Relaxed structures: Pd5Zn

In Pd5Zn, a fraction x of the Zn atoms was replaced by Hg. Every composition used one cell of 12 atoms with 2 of these sites, and the atoms and the lattice relaxed.

Pd5Zn (C2/m), relaxed in vdW-DF2 (VASP):
{"group": "C2/m", "cell": {"a": 4.967, "b": 8.618, "c": 4.964, "beta": 109.48}, "sites": [["Pd", "2a", 0, 0, 0], ["Pd", "4g", 0, 0.336, 0], ["Pd", "4h", 0, 0.1662, 0.5], ["Zn", "2d", 0, 0.5, 0.5]]}

Pd5Zn (C2/m), relaxed in r2SCAN+D3(BJ)-ATM+SOC (our DFT code):
{"group": "C2/m", "cell": {"a": 4.748, "b": 8.224, "c": 4.74, "beta": 109.68}, "sites": [["Pd", "2a", 0, 0, 0], ["Pd", "4g", 0, 0.3357, 0], ["Pd", "4h", 0, 0.1663, 0.5], ["Zn", "2d", 0, 0.5, 0.5]]}

Pd10ZnHg (C2/m), relaxed in PBEsol (our DFT code):
{"group": "C2/m", "cell": {"a": 9.133, "b": 8.244, "c": 4.787, "beta": 99.53}, "sites": [["Hg", "2b", 0, 0.5, 0], ["Pd", "4g", 0, 0.1617, 0], ["Pd", "4h", 0, 0.3281, 0.5], ["Pd", "4i", 0.2458, 0, 0.2585], ["Pd", "8j", 0.2456, 0.1668, 0.7495], ["Zn", "2c", 0, 0, 0.5]]}

Pd10ZnHg (C2/m), relaxed in vdW-DF2 (VASP):
{"group": "C2/m", "cell": {"a": 9.644, "b": 8.697, "c": 5.04, "beta": 99.63}, "sites": [["Hg", "2b", 0, 0.5, 0], ["Pd", "4g", 0, 0.1607, 0], ["Pd", "4h", 0, 0.3265, 0.5], ["Pd", "4i", 0.245, 0, 0.2611], ["Pd", "8j", 0.2445, 0.1666, 0.7496], ["Zn", "2c", 0, 0, 0.5]]}

Pd10ZnHg (C2/m), relaxed in r2SCAN+D3(BJ)-ATM+SOC (our DFT code):
{"group": "C2/m", "cell": {"a": 9.181, "b": 8.289, "c": 4.808, "beta": 99.61}, "sites": [["Hg", "2b", 0, 0.5, 0], ["Pd", "4g", 0, 0.1616, 0], ["Pd", "4h", 0, 0.3279, 0.5], ["Pd", "4i", 0.2458, 0, 0.2591], ["Pd", "8j", 0.2454, 0.1664, 0.7496], ["Zn", "2c", 0, 0, 0.5]]}

Pd10ZnHg (C2/m), relaxed in HSE06 (our DFT code):
{"group": "C2/m", "cell": {"a": 9.172, "b": 8.306, "c": 4.856, "beta": 98.65}, "sites": [["Hg", "2b", 0, 0.5, 0], ["Pd", "4g", 0, 0.1618, 0], ["Pd", "4h", 0, 0.3283, 0.5], ["Pd", "4i", 0.2456, 0, 0.259], ["Pd", "8j", 0.2455, 0.166, 0.7499], ["Zn", "2c", 0, 0, 0.5]]}

Pd10ZnHg (C2/m), relaxed in HISS (our DFT code):
{"group": "C2/m", "cell": {"a": 9.133, "b": 8.281, "c": 4.875, "beta": 98.0}, "sites": [["Hg", "2b", 0, 0.5, 0], ["Pd", "4g", 0, 0.1619, 0], ["Pd", "4h", 0, 0.3282, 0.5], ["Pd", "4i", 0.2453, 0, 0.2596], ["Pd", "8j", 0.2453, 0.1655, 0.7504], ["Zn", "2c", 0, 0, 0.5]]}

Pd5Hg (C2/m), relaxed in r2SCAN (our DFT code):
{"group": "C2/m", "cell": {"a": 4.875, "b": 8.412, "c": 4.882, "beta": 109.62}, "sites": [["Hg", "2d", 0, 0.5, 0.5], ["Pd", "2a", 0, 0, 0], ["Pd", "4g", 0, 0.3305, 0], ["Pd", "4h", 0, 0.166, 0.5]]}

Pd5Hg (C2/m), relaxed in r2SCAN+D3(BJ)-ATM+SOC (our DFT code):
{"group": "C2/m", "cell": {"a": 4.857, "b": 8.382, "c": 4.863, "beta": 109.61}, "sites": [["Hg", "2d", 0, 0.5, 0.5], ["Pd", "2a", 0, 0, 0], ["Pd", "4g", 0, 0.3307, 0], ["Pd", "4h", 0, 0.1661, 0.5]]}

Pd5Hg (C2/m), relaxed in HISS (our DFT code):
{"group": "C2/m", "cell": {"a": 4.937, "b": 8.338, "c": 4.938, "beta": 111.79}, "sites": [["Hg", "2d", 0, 0.5, 0.5], ["Pd", "2a", 0, 0, 0], ["Pd", "4g", 0, 0.3324, 0], ["Pd", "4h", 0, 0.1659, 0.5]]}
